Relaxed structures: LiCaSn

In LiCaSn, every Sn atom was replaced by Ga or Pb. Each began in the structure of LiCaSn, and the atoms and the lattice relaxed within its symmetry.

LiCaSn (P-6m2), relaxed in AM05 (VASP):
{"group": "P-6m2", "cell": {"a": 4.888, "c": 10.673}, "sites": [["Ca", "1f", "2/3", "1/3", 0.5], ["Ca", "2i", "2/3", "1/3", 0.1671], ["Li", "1c", "1/3", "2/3", 0], ["Li", "2g", 0, 0, 0.3037], ["Sn", "1a", 0, 0, 0], ["Sn", "2h", "1/3", "2/3", 0.3519]]}

LiCaSn (P-6m2), relaxed in r2SCAN+SOC (our DFT code):
{"group": "P-6m2", "cell": {"a": 4.896, "c": 10.844}, "sites": [["Ca", "1f", "2/3", "1/3", 0.5], ["Ca", "2i", "2/3", "1/3", 0.1669], ["Li", "1c", "1/3", "2/3", 0], ["Li", "2g", 0, 0, 0.3019], ["Sn", "1a", 0, 0, 0], ["Sn", "2h", "1/3", "2/3", 0.3551]]}

LiCaSn (P-6m2), relaxed in WC (SIESTA):
{"group": "P-6m2", "cell": {"a": 4.877, "c": 10.621}, "sites": [["Ca", "1f", "2/3", "1/3", 0.5], ["Ca", "2i", "2/3", "1/3", 0.1671], ["Li", "1c", "1/3", "2/3", 0], ["Li", "2g", 0, 0, 0.3057], ["Sn", "1a", 0, 0, 0], ["Sn", "2h", "1/3", "2/3", 0.3501]]}

LiCaGa (P-6m2), unstable to distortion according to a learned potential, relaxed in PBEsol (our DFT code):
{"group": "P-6m2", "cell": {"a": 4.774, "c": 10.238}, "sites": [["Ca", "1f", "2/3", "1/3", 0.5], ["Ca", "2i", "2/3", "1/3", 0.1677], ["Ga", "1a", 0, 0, 0], ["Ga", "2h", "1/3", "2/3", 0.3619], ["Li", "1c", "1/3", "2/3", 0], ["Li", "2g", 0, 0, 0.3381]]}

LiCaGa (P-6m2), unstable to distortion according to a learned potential, relaxed in AM05 (VASP):
{"group": "P-6m2", "cell": {"a": 4.801, "c": 10.27}, "sites": [["Ca", "1f", "2/3", "1/3", 0.5], ["Ca", "2i", "2/3", "1/3", 0.1677], ["Ga", "1a", 0, 0, 0], ["Ga", "2h", "1/3", "2/3", 0.3625], ["Li", "1c", "1/3", "2/3", 0], ["Li", "2g", 0, 0, 0.3391]]}

LiCaGa (P-6m2), unstable to distortion according to a learned potential, relaxed in r2SCAN+SOC (our DFT code):
{"group": "P-6m2", "cell": {"a": 4.812, "c": 10.454}, "sites": [["Ca", "1f", "2/3", "1/3", 0.5], ["Ca", "2i", "2/3", "1/3", 0.1673], ["Ga", "1a", 0, 0, 0], ["Ga", "2h", "1/3", "2/3", 0.3687], ["Li", "1c", "1/3", "2/3", 0], ["Li", "2g", 0, 0, 0.3396]]}

LiCaGa (P-6m2), unstable to distortion according to a learned potential, relaxed in WC (SIESTA):
{"group": "P-6m2", "cell": {"a": 4.782, "c": 10.2}, "sites": [["Ca", "1f", "2/3", "1/3", 0.5], ["Ca", "2i", "2/3", "1/3", 0.1678], ["Ga", "1a", 0, 0, 0], ["Ga", "2h", "1/3", "2/3", 0.3575], ["Li", "1c", "1/3", "2/3", 0], ["Li", "2g", 0, 0, 0.336]]}

LiCaPb (P-6m2), relaxed in r2SCAN (our DFT code):
{"group": "P-6m2", "cell": {"a": 4.945, "c": 10.967}, "sites": [["Ca", "1f", "2/3", "1/3", 0.5], ["Ca", "2i", "2/3", "1/3", 0.1664], ["Li", "1c", "1/3", "2/3", 0], ["Li", "2g", 0, 0, 0.3039], ["Pb", "1a", 0, 0, 0], ["Pb", "2h", "1/3", "2/3", 0.3482]]}

LiCaPb (P-6m2), relaxed in PBEsol (our DFT code):
{"group": "P-6m2", "cell": {"a": 4.921, "c": 10.757}, "sites": [["Ca", "1f", "2/3", "1/3", 0.5], ["Ca", "2i", "2/3", "1/3", 0.1667], ["Li", "1c", "1/3", "2/3", 0], ["Li", "2g", 0, 0, 0.3059], ["Pb", "1a", 0, 0, 0], ["Pb", "2h", "1/3", "2/3", 0.3449]]}

LiCaPb (P-6m2), relaxed in AM05 (VASP):
{"group": "P-6m2", "cell": {"a": 4.956, "c": 10.806}, "sites": [["Ca", "1f", "2/3", "1/3", 0.5], ["Ca", "2i", "2/3", "1/3", 0.1667], ["Li", "1c", "1/3", "2/3", 0], ["Li", "2g", 0, 0, 0.3072], ["Pb", "1a", 0, 0, 0], ["Pb", "2h", "1/3", "2/3", 0.3447]]}

LiCaPb (P-6m2), relaxed in r2SCAN+SOC (our DFT code):
{"group": "P-6m2", "cell": {"a": 4.921, "c": 10.961}, "sites": [["Ca", "1f", "2/3", "1/3", 0.5], ["Ca", "2i", "2/3", "1/3", 0.1663], ["Li", "1c", "1/3", "2/3", 0], ["Li", "2g", 0, 0, 0.3053], ["Pb", "1a", 0, 0, 0], ["Pb", "2h", "1/3", "2/3", 0.3464]]}

LiCaGa (P-6m2), held on the lattice of LiCaSn, relaxed in r2SCAN (our DFT code):
{"group": "P-6m2", "cell": {"a": 4.9, "c": 10.838}, "sites": [["Ca", "1f", "2/3", "1/3", 0.5], ["Ca", "2i", "2/3", "1/3", 0.1663], ["Ga", "1a", 0, 0, 0], ["Ga", "2h", "1/3", "2/3", 0.3746], ["Li", "1c", "1/3", "2/3", 0], ["Li", "2g", 0, 0, 0.3413]]}

LiCaGa (P-6m2), held on the lattice of LiCaSn, relaxed in PBEsol (our DFT code):
{"group": "P-6m2", "cell": {"a": 4.862, "c": 10.635}, "sites": [["Ca", "1f", "2/3", "1/3", 0.5], ["Ca", "2i", "2/3", "1/3", 0.1672], ["Ga", "1a", 0, 0, 0], ["Ga", "2h", "1/3", "2/3", 0.3701], ["Li", "1c", "1/3", "2/3", 0], ["Li", "2g", 0, 0, 0.3413]]}

LiCaGa (P-6m2), held on the lattice of LiCaSn, relaxed in AM05 (VASP):
{"group": "P-6m2", "cell": {"a": 4.887, "c": 10.67}, "sites": [["Ca", "1f", "2/3", "1/3", 0.5], ["Ca", "2i", "2/3", "1/3", 0.1672], ["Ga", "1a", 0, 0, 0], ["Ga", "2h", "1/3", "2/3", 0.3708], ["Li", "1c", "1/3", "2/3", 0], ["Li", "2g", 0, 0, 0.3425]]}

LiCaGa (P-6m2), held on the lattice of LiCaSn, relaxed in r2SCAN+SOC (our DFT code):
{"group": "P-6m2", "cell": {"a": 4.896, "c": 10.843}, "sites": [["Ca", "1f", "2/3", "1/3", 0.5], ["Ca", "2i", "2/3", "1/3", 0.1665], ["Ga", "1a", 0, 0, 0], ["Ga", "2h", "1/3", "2/3", 0.3758], ["Li", "1c", "1/3", "2/3", 0], ["Li", "2g", 0, 0, 0.3425]]}
